Crystal record: BaLa2Cu2O6 (I4/mmm)

This crystal was derived from SrLa2Cu2O6 (I4/mmm) by replacing Sr by Ba.

Method
Structure relaxed by PBEsol in the program Quantum ESPRESSO. Relaxed separately: the machine-learned potential SevenNet-0 and PBE+D3 (VASP).

Computing times, on virtual CPUs of a shared server
Method | k-points | One run
PBEsol (Quantum ESPRESSO) | 8×8×8 | 4.3 min on 8 CPUs
PBE+D3 (VASP) | 8×8×8 | not given
revTPSS (VASP) | 8×8×8 | not given
SevenNet-0 | n/a | under 1 s on 1 CPU
One run is the wall time to compute the 11-atom cell from scratch, at fixed geometry with those k-points, plus any analysis of its bands, orbitals and charges, which differs between methods.

A machine-learned potential finds that this structure, once disturbed, distorts and gains at least 8 meV per atom. The density of states is a broadened average over interpolated bands, and can be 20% or more from the value at the Fermi level itself.

Structure
The crystal is tetragonal (I4/mmm). Its primitive cell in fractional coordinates:
a, b, c = 3.849, 3.849, 10.566 Å; α, β, γ = 100.5°, 79.5°, 90°
O 0.9037 0.5963 0.1926
O 0.4037 0.0963 0.1926
O 0.0963 0.4037 0.8074
O 0.5963 0.9037 0.8074
O 0.7075 0.2925 0.585
O 0.2925 0.7075 0.415
Cu 0.5976 0.4024 0.8048
Cu 0.4024 0.5976 0.1952
Ba 0 0 0
La 0.8205 0.1795 0.359
La 0.1795 0.8205 0.641

Stability
At 0 K, SevenNet-0 finds it unstable against strain.

Properties
Property | Method and value
Formation energy (eV/atom) | PBEsol gives −2.311, SevenNet-0 gives −2.266, PBE+D3 gives −2.259
Volume per atom (Å³) | PBEsol gives 13.75, SevenNet-0 gives 14.39, PBE+D3 gives 14.13
Density of states within 0.4 eV of E_F (states/eV per atom) | PBEsol gives 0.18, PBE+D3 gives 0.19

It has no band gap in PBEsol, and the states at the Fermi level are mainly Cu d and O p.